Computed properties of Mg2HgZnTe4 (Pmm2)

This crystal was modelled from Cd2HgZnTe4 (Pmm2; itself made from CdZnSe2 by substitution) by replacing Cd by Mg.

We optimised the atoms and lattice with plane-wave HSE06 in our DFT code, keeping the symmetry. We then ran PBEsol+U+SOC (VASP; U = 7.5 eV on Zn d) on the result. For comparison we relaxed it with r2SCAN (our DFT code) and the machine-learned potential PET-OMAD-S.

Computing times, on virtual CPUs of a shared AMD EPYC server
Method | k-points | One run
HSE06 (our DFT code) | 5×3×4 | 1.8 min on 2 CPUs
r2SCAN (our DFT code) | 5×3×4 | 62 s on 1 CPU
PBEsol+U+SOC (VASP) | 5×3×4 | not given
r2SCAN+rVV10 (our DFT code) | 5×3×4 | 40 s on 1 CPU
B1WC (VASP) | 4×2×3 | not given
PET-OMAD-S | n/a | 1.1 s on 1 CPU
One run is the wall time to compute the 8-atom cell from scratch, at fixed geometry with those k-points, plus any analysis of its bands, orbitals and charges, which differs between methods. Semilocal runs correct the energies, forces and stresses of B1WC (VASP) for a coarse k-mesh, and a single run's time leaves them out.

Property | Method and value
Band gap (eV) | HSE06 gives 1.80, r2SCAN gives 1.41, PBEsol+U+SOC gives 0.74
Formation energy (eV/atom) | HSE06 gives −0.731, r2SCAN gives −0.702, PET-OMAD-S gives −0.532
Volume per atom (Å³) | HSE06 gives 32.90, r2SCAN gives 32.82, PET-OMAD-S gives 32.24
Bulk modulus (GPa) | PET-OMAD-S gives 39
Harmonic-mean electron mass (m_e) | r2SCAN gives 0.138
Harmonic-mean hole mass (m_e) | r2SCAN gives 0.32

In HSE06 the gap is direct.

At 0 K, HSE06 finds no imaginary vibration at the zone centre.

{"space_group": "Pmm2 (No. 25)", "abc_angstrom": [4.534, 9.069, 6.401], "angles": [90, 90, 90], "sites": [["Zn", "1d", 0.5, 0.5, 0.4999], ["Mg", "2g", 0, 0.2578, 0.9998], ["Te", "2h", 0.5, 0.2617, 0.2541], ["Te", "1a", 0, 0, 0.764], ["Te", "1b", 0, 0.5, 0.7297], ["Hg", "1c", 0.5, 0, 0.4986]]}

Mg has 4 Te at 2.78 to 2.80 Å; Zn has 4 Te at 2.67 to 2.70 Å; Hg has 4 Te at 2.83 to 2.84 Å.